Hexagonal LiZn5 from first principles

LiZn5 was modelled from Li (P63/mmc) by replacing 83.3% of the Li by Zn in an ordered pattern.

We optimised the atoms and lattice with plane-wave PBE in VASP, keeping the symmetry. For comparison we relaxed it with the machine-learned potential PET-MAD-S 1.6.

Computing times, on virtual CPUs of a shared server
Method | k-points | One run
PBE (VASP) | 7×8×8 | 79 s on 1 CPU
PET-MAD-S 1.6 | n/a | under 1 s on 1 CPU
One run is the wall time to compute the 6-atom cell from scratch, at fixed geometry with those k-points, plus any analysis of its bands, orbitals and charges, which differs between methods.

The plasma energy is the unscreened one, from the bands' slopes on the Fermi surface, which was sampled on a fine grid of its own, and not on the k-mesh. It is not the plasmon's energy, which is shifted by transitions between bands. Among metals that have been measured, Drude fits to optical data mostly come within 10% of such values for simple and noble metals. They are up to about 40% lower for transition metals and their compounds, and lower still for strongly correlated ones. The mean over directions is a root mean square. The product ρλ of resistivity and mean free path follows from the Fermi surface alone, which was sampled on a fine grid of its own, and not on the k-mesh. It assumes one mean free path λ for all electrons, and gives neither ρ nor λ by itself. The smaller it is, the less resistivity a thin film's or wire's surfaces add. As a guide to real films it is rough: among metals that have been measured, fits to resistivity against thickness match it for some, and are larger for most, at times tenfold. The mean over directions is a harmonic one.

The crystal is hexagonal (P-62m). Its primitive cell in POSCAR format:
LiZn5
1.0
0 0 -4.3383
4.1823 -2.4146 0
-4.1823 -2.4146 0
Zn Li
5 1
Direct
0.75 0.6662 0.6662
0.75 0.0005 0.3333
0.75 0.3333 0.0005
0.25 0 0.6667
0.25 0.6667 0
0.25 0.3333 0.3333

At 0 K, PBE finds no imaginary vibration at the zone centre.

Property | Method and value
Formation energy (eV/atom) | PBE gives −0.116, PET-MAD-S 1.6 gives −0.150
Volume per atom (Å³) | PBE gives 14.60, PET-MAD-S 1.6 gives 13.80
Drude plasma energy (mean over directions), in eV | PBE gives 7.33
Resistivity times mean free path, ρλ (mean over directions), in 10⁻¹⁶ Ω m² | PBE gives 11.25

It has no band gap in PBE, and the states at the Fermi level are mainly Zn p and Zn s.